Relaxed structures: Mg2PtSn

In Mg2PtSn, one Pt atom in 8 was replaced by Al or Cu. All runs used one cell of 32 atoms, in which the atoms and the lattice relaxed.

Mg2PtSn (P4/mmm), relaxed in r2SCAN (VASP):
{"group": "P4/mmm", "cell": {"a": 3.15, "c": 7.752}, "sites": [["Mg", "2g", 0, 0, 0.202], ["Pt", "1c", 0.5, 0.5, 0], ["Sn", "1d", 0.5, 0.5, 0.5]]}

Mg2PtSn (P4/mmm), relaxed in PBEsol (VASP):
{"group": "P4/mmm", "cell": {"a": 3.132, "c": 7.79}, "sites": [["Mg", "2g", 0, 0, 0.2025], ["Pt", "1c", 0.5, 0.5, 0], ["Sn", "1d", 0.5, 0.5, 0.5]]}

Al substituting for Pt in Mg2PtSn (P4/mmm), 1 in 8, relaxed in r2SCAN (VASP):
{"group": "I4/mmm", "cell": {"a": 8.848, "c": 15.957}, "sites": [["Al", "2a", 0, 0, 0], ["Mg", "16n", 0, 0.2484, 0.4032], ["Mg", "16n", 0, 0.2588, 0.1063], ["Pt", "2b", 0, 0, 0.5], ["Pt", "4c", 0, 0.5, 0], ["Pt", "8h", 0.2374, 0.2374, 0], ["Sn", "4d", 0, 0.5, 0.25], ["Sn", "4e", 0, 0, 0.2526], ["Sn", "8f", 0.25, 0.25, 0.25]]}

Al substituting for Pt in Mg2PtSn (P4/mmm), 1 in 8, relaxed in PBEsol (VASP):
{"group": "I4/mmm", "cell": {"a": 8.819, "c": 15.963}, "sites": [["Al", "2a", 0, 0, 0], ["Mg", "16n", 0, 0.2483, 0.4026], ["Mg", "16n", 0, 0.2589, 0.1067], ["Pt", "2b", 0, 0, 0.5], ["Pt", "4c", 0, 0.5, 0], ["Pt", "8h", 0.2378, 0.2378, 0], ["Sn", "4d", 0, 0.5, 0.25], ["Sn", "4e", 0, 0, 0.2523], ["Sn", "8f", 0.25, 0.25, 0.25]]}

Cu substituting for Pt in Mg2PtSn (P4/mmm), 1 in 8, relaxed in r2SCAN (VASP):
{"group": "I4/mmm", "cell": {"a": 8.962, "c": 15.369}, "sites": [["Cu", "2a", 0, 0, 0], ["Mg", "16n", 0, 0.249, 0.3998], ["Mg", "16n", 0, 0.2515, 0.1003], ["Pt", "2b", 0, 0, 0.5], ["Pt", "4c", 0, 0.5, 0], ["Pt", "8h", 0.2475, 0.2475, 0], ["Sn", "4d", 0, 0.5, 0.25], ["Sn", "4e", 0, 0, 0.2462], ["Sn", "8f", 0.25, 0.25, 0.25]]}

Cu substituting for Pt in Mg2PtSn (P4/mmm), 1 in 8, relaxed in PBEsol (VASP):
{"group": "I4/mmm", "cell": {"a": 8.907, "c": 15.444}, "sites": [["Cu", "2a", 0, 0, 0], ["Mg", "16n", 0, 0.2492, 0.3993], ["Mg", "16n", 0, 0.2511, 0.1006], ["Pt", "2b", 0, 0, 0.5], ["Pt", "4c", 0, 0.5, 0], ["Pt", "8h", 0.248, 0.248, 0], ["Sn", "4d", 0, 0.5, 0.25], ["Sn", "4e", 0, 0, 0.2468], ["Sn", "8f", 0.25, 0.25, 0.25]]}
